Relaxed structures: ZrWN2

The amount of Hf in ZrWN2 was varied, by putting it in place of one Zr atom (3-fold site) in cells of 36 and 24 atoms. In each cell the atoms and the lattice relaxed.

Hf substituting for Zr (3-fold site) in ZrWN2 (P-6), 11.1% Hf, relaxed in r2SCAN (VASP):
{"group": "R3", "cell": {"a": 9.126, "c": 17.586}, "sites": [["Hf", "3a", 0, 0, 0], ["N", "9b", 0.1904, 0.3977, 0.3333], ["N", "9b", 0.1907, 0.3978, 0], ["N", "9b", 0.1923, 0.4005, 0.6667], ["N", "9b", 0.1985, 0.413, 0.5], ["N", "9b", 0.1985, 0.413, 0.1668], ["N", "9b", 0.1986, 0.413, 0.8332], ["W", "3a", 0, 0, 0.1662], ["W", "3a", 0, 0, 0.5001], ["W", "3a", 0, 0, 0.8338], ["W", "9b", 0.0001, 0.333, 0.0834], ["W", "9b", 0.0001, 0.333, 0.9165], ["Zr", "3a", 0, 0, 0.3334], ["Zr", "3a", 0, 0, 0.6667], ["Zr", "9b", 0, 0.6668, 0.9165], ["Zr", "9b", 0, 0.6668, 0.0835]]}

Hf substituting for Zr (3-fold site) in ZrWN2 (P-6), 11.1% Hf, relaxed in PBEsol (VASP):
{"group": "R3", "cell": {"a": 9.074, "c": 17.473}, "sites": [["Hf", "3a", 0, 0, 0], ["N", "9b", 0.1901, 0.397, 0.3333], ["N", "9b", 0.1904, 0.3971, 0], ["N", "9b", 0.1917, 0.3994, 0.6667], ["N", "9b", 0.1978, 0.4123, 0.5], ["N", "9b", 0.1978, 0.4123, 0.1668], ["N", "9b", 0.1979, 0.4123, 0.8332], ["W", "3a", 0, 0, 0.1663], ["W", "3a", 0, 0, 0.5], ["W", "3a", 0, 0, 0.8337], ["W", "9b", 0.0001, 0.3331, 0.0833], ["W", "9b", 0.0001, 0.3331, 0.9167], ["Zr", "3a", 0, 0, 0.3334], ["Zr", "3a", 0, 0, 0.6667], ["Zr", "9b", 0, 0.6668, 0.9165], ["Zr", "9b", 0, 0.6668, 0.0835]]}

Hf substituting for Zr (3-fold site) in ZrWN2 (P-6), 16.7% Hf, relaxed in r2SCAN (VASP) (doubtful: two programs disagree under PBEsol):
{"group": "P-6", "cell": {"a": 5.268, "c": 11.72}, "sites": [["Hf", "1a", 0, 0, 0], ["N", "3j", 0.0165, 0.4068, 0], ["N", "3k", 0.0162, 0.4118, 0.5], ["N", "6l", 0.0161, 0.3886, 0.2497], ["W", "2g", 0, 0, 0.2492], ["W", "2h", "1/3", "2/3", 0.1251], ["W", "2h", "1/3", "2/3", 0.3749], ["Zr", "1b", 0, 0, 0.5], ["Zr", "2i", "2/3", "1/3", 0.1251], ["Zr", "2i", "2/3", "1/3", 0.3746]]}

Hf substituting for Zr (3-fold site) in ZrWN2 (P-6), 16.7% Hf, relaxed in PBEsol (VASP) (doubtful: two programs disagree under PBEsol):
{"group": "P-6", "cell": {"a": 5.238, "c": 11.646}, "sites": [["Hf", "1a", 0, 0, 0], ["N", "3j", 0.0166, 0.4086, 0], ["N", "3k", 0.0162, 0.4129, 0.5], ["N", "6l", 0.0166, 0.3899, 0.2497], ["W", "2g", 0, 0, 0.2493], ["W", "2h", "1/3", "2/3", 0.125], ["W", "2h", "1/3", "2/3", 0.375], ["Zr", "1b", 0, 0, 0.5], ["Zr", "2i", "2/3", "1/3", 0.1252], ["Zr", "2i", "2/3", "1/3", 0.3746]]}
